Relaxed structures: SiGe

The amount of As in SiGe was varied, by putting it in place of one Ge atom (next to 2 Ge and 2 Si) in cells of 30 and 12 atoms. In each cell the atoms and the lattice relaxed.

As substituting for Ge (next to 2 Ge and 2 Si) in SiGe (I-4m2), 6.67% As, relaxed in r2SCAN (VASP):
30
Lattice="-7.8414 3.9437 0 -3.8986 -7.8432 0 5.87 1.9497 8.3279" pbc="T T T"
Si -3.921 -3.91 0.002
Si -7.833 0.018 0.001
Si -3.903 0.002 0.002
Si -3.886 -5.883 1.307
Si -3.912 -1.954 1.33
Si -7.844 -1.943 1.322
Si -7.822 1.979 1.322
Si -3.938 1.975 1.307
Ge -1.951 -5.879 2.727
Ge -1.945 -1.961 2.699
Ge -5.879 -1.947 2.699
Ge -5.873 1.971 2.727
As -1.963 1.967 2.721
Ge -5.872 -3.869 4.195
Ge -1.945 -3.911 4.165
Ge -5.879 0.002 4.165
Ge -1.952 -0.04 4.195
Ge 1.958 -0.004 4.158
Ge -3.893 -3.923 5.616
Ge 0.009 -3.926 5.611
Ge -3.93 0.015 5.616
Ge 0.021 0.013 5.621
Ge -3.946 3.922 5.621
Si -3.912 -1.954 6.992
Si 0.001 -1.962 6.986
Si -3.924 1.965 7.008
Si -0.001 1.97 7.008
Si 3.916 1.953 6.986
Si -1.948 -1.951 8.324
Si 5.864 1.942 8.324

As substituting for Ge (next to 2 Ge and 2 Si) in SiGe (I-4m2), 6.67% As, relaxed in PBEsol (GPAW):
30
Lattice="-7.8529 3.9456 0 -3.9073 -7.8528 0 5.8801 1.9536 8.3397" pbc="T T T"
Si -3.931 -3.915 0.001
Si -7.845 0.015 0
Si -3.907 0 0.001
Si -3.897 -5.889 1.307
Si -3.919 -1.957 1.328
Si -7.86 -1.947 1.319
Si -7.83 1.978 1.319
Si -3.941 1.974 1.307
Ge -1.958 -5.882 2.73
Ge -5.891 -1.952 2.698
Ge -1.947 -1.963 2.698
Ge -5.88 1.968 2.73
As -1.965 1.969 2.723
Ge -5.883 -3.876 4.199
Ge -1.949 -3.911 4.172
Ge -5.888 -0.004 4.172
Ge -1.955 -0.039 4.199
Ge 1.961 -0.004 4.162
Ge -3.901 -3.928 5.625
Ge 0.008 -3.93 5.621
Ge -3.936 0.013 5.625
Ge 0.022 0.016 5.629
Ge -3.953 3.922 5.629
Si -3.919 -1.957 7.008
Si -0.001 -1.963 6.999
Si -3.931 1.964 7.024
Si 0.001 1.974 7.024
Si 3.924 1.955 6.999
Si -1.951 -1.954 8.336
Si 5.874 1.946 8.336

As substituting for Ge (next to 2 Ge and 2 Si) in SiGe (I-4m2), 6.67% As, relaxed in PBE (VASP):
30
Lattice="-7.9443 3.9759 0 -3.9663 -7.9402 0 5.9553 1.9821 8.4281" pbc="T T T"
Si -7.942 0.005 0
Si -3.952 -5.954 1.312
Si -7.958 -1.978 1.324
Si -3.97 -1.983 1.329
Si -7.926 1.988 1.324
Si -3.988 1.987 1.312
Ge -1.988 -5.947 2.747
Ge -5.964 -1.979 2.714
Ge -1.976 -1.988 2.714
Ge -5.952 1.98 2.747
As -1.987 1.987 2.737
Ge -1.979 -3.955 4.218
Ge -5.958 -3.924 4.242
Ge -5.96 -0.011 4.218
Ge -1.982 -0.042 4.242
Ge 1.985 -0.001 4.206
Ge -3.955 -3.974 5.698
Ge 0.002 -3.971 5.691
Ge -3.985 0.007 5.698
Ge 0.021 0.015 5.699
Ge -3.994 3.958 5.699
Si -3.97 -1.983 7.101
Si -0.004 -1.984 7.086
Si -3.976 1.98 7.11
Si 0.002 1.993 7.11
Si 3.975 1.982 7.086
Si -1.978 -1.977 8.425
Si 1.972 -1.979 8.425
Si 1.999 1.977 8.425
Si 5.949 1.975 8.425

As substituting for Ge (next to 2 Ge and 2 Si) in SiGe (I-4m2), 16.7% As, relaxed in r2SCAN (VASP):
12
Lattice="-3.9303 3.9321 0 -3.9145 -3.9163 0 1.9573 1.9582 8.346" pbc="T T T"
Si -3.893 -1.954 1.3
Si -3.952 1.97 1.3
Ge -1.957 -1.958 2.703
As -1.965 1.966 2.717
Ge -1.964 -0.042 4.202
Ge -5.881 0.058 4.202
Ge -3.922 0.008 5.643
Ge 0 0 5.632
Si -3.928 1.979 7.021
Si -0.003 1.953 7.021
Si -1.957 -1.958 8.34
Si -1.965 1.966 8.342

As substituting for Ge (next to 2 Ge and 2 Si) in SiGe (I-4m2), 16.7% As, relaxed in PBEsol (GPAW):
12
Lattice="-3.9335 3.9333 0 -3.9198 -3.9195 0 1.9599 1.9598 8.3557" pbc="T T T"
Si -3.903 -1.956 1.299
Si -3.95 1.969 1.299
Ge -1.96 -1.96 2.702
As -1.967 1.967 2.719
Ge -1.968 -0.041 4.206
Ge -5.885 0.054 4.206
Ge 0 0 5.637
Ge -3.927 0.007 5.656
Si -3.933 1.982 7.034
Si 0 1.951 7.034
Si -1.967 1.967 8.349
Si -1.96 -1.96 8.351

As substituting for Ge (next to 2 Ge and 2 Si) in SiGe (I-4m2), 16.7% As, relaxed in PBE (VASP):
12
Lattice="-3.9761 3.9759 0 -3.9626 -3.9623 0 1.9813 1.9811 8.4552" pbc="T T T"
Si -3.944 -1.977 1.302
Si -3.995 1.991 1.302
Ge -1.981 -1.981 2.724
As -1.988 1.988 2.737
Ge -1.988 -0.041 4.256
Ge -5.95 0.055 4.256
Ge -3.969 0.007 5.731
Ge 0 0 5.719
Si -3.974 2.001 7.129
Si -0.002 1.975 7.129
Si -1.981 -1.981 8.449
Si -1.988 1.988 8.452
